Relaxed structures: Nb5MoC3N3

In Nb5MoC3N3, every Mo atom was replaced by Ta or W. Each began in the structure of Nb5MoC3N3, and the atoms and the lattice relaxed within its symmetry.

Nb5MoC3N3 (P3m1), relaxed in LDA (Quantum ESPRESSO):
{"group": "P3m1", "cell": {"a": 2.971, "c": 16.258}, "sites": [["C", "1a", 0, 0, 0.1675], ["C", "1a", 0, 0, 0.4963], ["C", "1a", 0, 0, 0.8331], ["Mo", "1b", "1/3", "2/3", 0.4176], ["N", "1a", 0, 0, 0.0002], ["N", "1a", 0, 0, 0.3369], ["N", "1a", 0, 0, 0.6659], ["Nb", "1b", "1/3", "2/3", 0.0852], ["Nb", "1b", "1/3", "2/3", 0.7509], ["Nb", "1c", "2/3", "1/3", 0.2484], ["Nb", "1c", "2/3", "1/3", 0.5828], ["Nb", "1c", "2/3", "1/3", 0.9153]]}

Nb5MoC3N3 (P3m1), relaxed in MS0 (VASP):
{"group": "P3m1", "cell": {"a": 2.997, "c": 16.486}, "sites": [["C", "1a", 0, 0, 0.1672], ["C", "1a", 0, 0, 0.4967], ["C", "1a", 0, 0, 0.8331], ["Mo", "1b", "1/3", "2/3", 0.418], ["N", "1a", 0, 0, 0.0001], ["N", "1a", 0, 0, 0.3369], ["N", "1a", 0, 0, 0.6662], ["Nb", "1b", "1/3", "2/3", 0.0854], ["Nb", "1b", "1/3", "2/3", 0.7516], ["Nb", "1c", "2/3", "1/3", 0.2475], ["Nb", "1c", "2/3", "1/3", 0.5827], ["Nb", "1c", "2/3", "1/3", 0.9147]]}

Nb5MoC3N3 (P3m1), relaxed in TPSS (VASP):
{"group": "P3m1", "cell": {"a": 3.01, "c": 16.523}, "sites": [["C", "1a", 0, 0, 0.1673], ["C", "1a", 0, 0, 0.4966], ["C", "1a", 0, 0, 0.8331], ["Mo", "1b", "1/3", "2/3", 0.4178], ["N", "1a", 0, 0, 0.0002], ["N", "1a", 0, 0, 0.3365], ["N", "1a", 0, 0, 0.6662], ["Nb", "1b", "1/3", "2/3", 0.0853], ["Nb", "1b", "1/3", "2/3", 0.7513], ["Nb", "1c", "2/3", "1/3", 0.2479], ["Nb", "1c", "2/3", "1/3", 0.5828], ["Nb", "1c", "2/3", "1/3", 0.915]]}

Nb5MoC3N3 (P3m1), relaxed in HSE06 (our DFT code):
{"group": "P3m1", "cell": {"a": 2.985, "c": 16.383}, "sites": [["C", "1a", 0, 0, 0.1673], ["C", "1a", 0, 0, 0.4963], ["C", "1a", 0, 0, 0.833], ["Mo", "1b", "1/3", "2/3", 0.4177], ["N", "1a", 0, 0, 0.0002], ["N", "1a", 0, 0, 0.3371], ["N", "1a", 0, 0, 0.6663], ["Nb", "1b", "1/3", "2/3", 0.0853], ["Nb", "1b", "1/3", "2/3", 0.7513], ["Nb", "1c", "2/3", "1/3", 0.2478], ["Nb", "1c", "2/3", "1/3", 0.583], ["Nb", "1c", "2/3", "1/3", 0.9148]]}

Nb5TaC3N3 (P3m1), relaxed in PBEsol (our DFT code):
{"group": "P3m1", "cell": {"a": 3.013, "c": 16.305}, "sites": [["C", "1a", 0, 0, 0.1667], ["C", "1a", 0, 0, 0.4997], ["C", "1a", 0, 0, 0.8333], ["N", "1a", 0, 0, 0.3341], ["N", "1a", 0, 0, 0.6665], ["N", "1a", 0, 0, 0.9999], ["Nb", "1b", "1/3", "2/3", 0.0847], ["Nb", "1b", "1/3", "2/3", 0.7515], ["Nb", "1c", "2/3", "1/3", 0.2482], ["Nb", "1c", "2/3", "1/3", 0.5819], ["Nb", "1c", "2/3", "1/3", 0.9151], ["Ta", "1b", "1/3", "2/3", 0.4185]]}

Nb5TaC3N3 (P3m1), relaxed in TPSS (VASP):
{"group": "P3m1", "cell": {"a": 3.034, "c": 16.474}, "sites": [["C", "1a", 0, 0, 0.1667], ["C", "1a", 0, 0, 0.4997], ["C", "1a", 0, 0, 0.8333], ["N", "1a", 0, 0, 0.334], ["N", "1a", 0, 0, 0.6666], ["N", "1a", 0, 0, 0.9999], ["Nb", "1b", "1/3", "2/3", 0.0848], ["Nb", "1b", "1/3", "2/3", 0.7517], ["Nb", "1c", "2/3", "1/3", 0.248], ["Nb", "1c", "2/3", "1/3", 0.5818], ["Nb", "1c", "2/3", "1/3", 0.9149], ["Ta", "1b", "1/3", "2/3", 0.4187]]}

Nb5TaC3N3 (P3m1), relaxed in HSE06 (our DFT code):
{"group": "P3m1", "cell": {"a": 3.014, "c": 16.328}, "sites": [["C", "1a", 0, 0, 0.1667], ["C", "1a", 0, 0, 0.4998], ["C", "1a", 0, 0, 0.8333], ["N", "1a", 0, 0, 0.3341], ["N", "1a", 0, 0, 0.6665], ["N", "1a", 0, 0, 0.9998], ["Nb", "1b", "1/3", "2/3", 0.0848], ["Nb", "1b", "1/3", "2/3", 0.7519], ["Nb", "1c", "2/3", "1/3", 0.2479], ["Nb", "1c", "2/3", "1/3", 0.5818], ["Nb", "1c", "2/3", "1/3", 0.9148], ["Ta", "1b", "1/3", "2/3", 0.4187]]}

Nb5WC3N3 (P3m1), relaxed in PBEsol (our DFT code):
{"group": "P3m1", "cell": {"a": 2.986, "c": 16.399}, "sites": [["C", "1a", 0, 0, 0.1669], ["C", "1a", 0, 0, 0.4965], ["C", "1a", 0, 0, 0.8332], ["N", "1a", 0, 0, 0.3373], ["N", "1a", 0, 0, 0.6664], ["N", "1a", 0, 0, 0.9999], ["Nb", "1b", "1/3", "2/3", 0.0846], ["Nb", "1b", "1/3", "2/3", 0.7514], ["Nb", "1c", "2/3", "1/3", 0.2471], ["Nb", "1c", "2/3", "1/3", 0.5836], ["Nb", "1c", "2/3", "1/3", 0.915], ["W", "1b", "1/3", "2/3", 0.418]]}

Nb5WC3N3 (P3m1), relaxed in LDA (Quantum ESPRESSO):
{"group": "P3m1", "cell": {"a": 2.97, "c": 16.309}, "sites": [["C", "1a", 0, 0, 0.1669], ["C", "1a", 0, 0, 0.4966], ["C", "1a", 0, 0, 0.8332], ["N", "1a", 0, 0, 0.3371], ["N", "1a", 0, 0, 0.6664], ["N", "1a", 0, 0, 0.9999], ["Nb", "1b", "1/3", "2/3", 0.0845], ["Nb", "1b", "1/3", "2/3", 0.7513], ["Nb", "1c", "2/3", "1/3", 0.2472], ["Nb", "1c", "2/3", "1/3", 0.5837], ["Nb", "1c", "2/3", "1/3", 0.9152], ["W", "1b", "1/3", "2/3", 0.418]]}

Nb5WC3N3 (P3m1), relaxed in MS0 (VASP):
{"group": "P3m1", "cell": {"a": 2.994, "c": 16.519}, "sites": [["C", "1a", 0, 0, 0.1668], ["C", "1a", 0, 0, 0.4966], ["C", "1a", 0, 0, 0.8332], ["N", "1a", 0, 0, 0.3374], ["N", "1a", 0, 0, 0.6665], ["N", "1a", 0, 0, 0.9999], ["Nb", "1b", "1/3", "2/3", 0.0849], ["Nb", "1b", "1/3", "2/3", 0.7519], ["Nb", "1c", "2/3", "1/3", 0.2466], ["Nb", "1c", "2/3", "1/3", 0.5834], ["Nb", "1c", "2/3", "1/3", 0.9146], ["W", "1b", "1/3", "2/3", 0.4183]]}

Nb5WC3N3 (P3m1), relaxed in TPSS (VASP):
{"group": "P3m1", "cell": {"a": 3.008, "c": 16.568}, "sites": [["C", "1a", 0, 0, 0.1667], ["C", "1a", 0, 0, 0.4968], ["C", "1a", 0, 0, 0.8332], ["N", "1a", 0, 0, 0.3368], ["N", "1a", 0, 0, 0.6666], ["N", "1a", 0, 0, 0.9999], ["Nb", "1b", "1/3", "2/3", 0.0847], ["Nb", "1b", "1/3", "2/3", 0.7517], ["Nb", "1c", "2/3", "1/3", 0.2468], ["Nb", "1c", "2/3", "1/3", 0.5837], ["Nb", "1c", "2/3", "1/3", 0.9149], ["W", "1b", "1/3", "2/3", 0.4182]]}

Nb5WC3N3 (P3m1), relaxed in HSE06 (our DFT code):
{"group": "P3m1", "cell": {"a": 2.983, "c": 16.441}, "sites": [["C", "1a", 0, 0, 0.1667], ["C", "1a", 0, 0, 0.4963], ["C", "1a", 0, 0, 0.8332], ["N", "1a", 0, 0, 0.3375], ["N", "1a", 0, 0, 0.6668], ["N", "1a", 0, 0, 0.9998], ["Nb", "1b", "1/3", "2/3", 0.0845], ["Nb", "1b", "1/3", "2/3", 0.7518], ["Nb", "1c", "2/3", "1/3", 0.2466], ["Nb", "1c", "2/3", "1/3", 0.584], ["Nb", "1c", "2/3", "1/3", 0.9148], ["W", "1b", "1/3", "2/3", 0.418]]}
